MoRhIr2 (P3m1)

MoRhIr2 was built from MoRhCo2 (P3m1; itself made from RhCo3 by substitution) by replacing Co by Ir.

PBEsol: plane-wave DFT (VASP), gave the structure
SevenNet-0: machine-learned potential, relaxed for itself

Computing times, on virtual CPUs of a shared server
Method | k-points | One run
PBEsol (VASP) | 15×15×4 | 90 s on 1 CPU
MS2 (VASP) | 15×15×4 | 8.2 min on 1 CPU
SevenNet-0 | n/a | under 1 s on 1 CPU
One run is the wall time to compute the 4-atom cell from scratch, at fixed geometry with those k-points, plus any analysis of its bands, orbitals and charges, which differs between methods.

The plasma energy is the unscreened one, from the bands' slopes on the Fermi surface, which was sampled on a fine grid of its own, and not on the k-mesh. It is not the plasmon's energy, which is shifted by transitions between bands. Among metals that have been measured, Drude fits to optical data mostly come within 10% of such values for simple and noble metals. They are up to about 40% lower for transition metals and their compounds, and lower still for strongly correlated ones. The mean over directions is a root mean square. Spin-orbit coupling can matter with Ir: in tests on metals with 5d elements, it lowered the plasma energy by 5% typically and 17% at most. The product ρλ of resistivity and mean free path follows from the Fermi surface alone, which was sampled on a fine grid of its own, and not on the k-mesh. It assumes one mean free path λ for all electrons, and gives neither ρ nor λ by itself. The smaller it is, the less resistivity a thin film's or wire's surfaces add. As a guide to real films it is rough: among metals that have been measured, fits to resistivity against thickness match it for some, and are larger for most, at times tenfold. The mean over directions is a harmonic one. Spin-orbit coupling can matter with Ir: in tests on W and Pt, it raised ρλ by 10 to 25%.

The crystal is trigonal (P3m1). Its primitive cell in JSON:
{"lattice_angstrom": [[2.7327, 0.0, 0.0], [-1.3664, 2.3666, 0.0], [0.0, 0.0, 8.7742]], "species": ["Ir", "Ir", "Mo", "Rh"], "fractional": [[0.6667, 0.3333, 0.0041], [0.3333, 0.6667, 0.7491], [0.3333, 0.6667, 0.251], [0.6667, 0.3333, 0.4959]]}

Property | PBEsol | SevenNet-0
Formation energy (eV/atom) | −0.118 | −0.141
Volume per atom (Å³) | 14.19 | 14.79
Drude plasma energy (mean over directions), in eV | 6.47 | n/a
Resistivity times mean free path, ρλ (mean over directions), in 10⁻¹⁶ Ω m² | 6.61 | n/a

It has no band gap in PBEsol, and the states at the Fermi level are mainly Ir d and Rh d.

At 0 K, SevenNet-0 finds it unstable, with imaginary vibration in a supercell of 64 atoms (down to 55i cm⁻¹).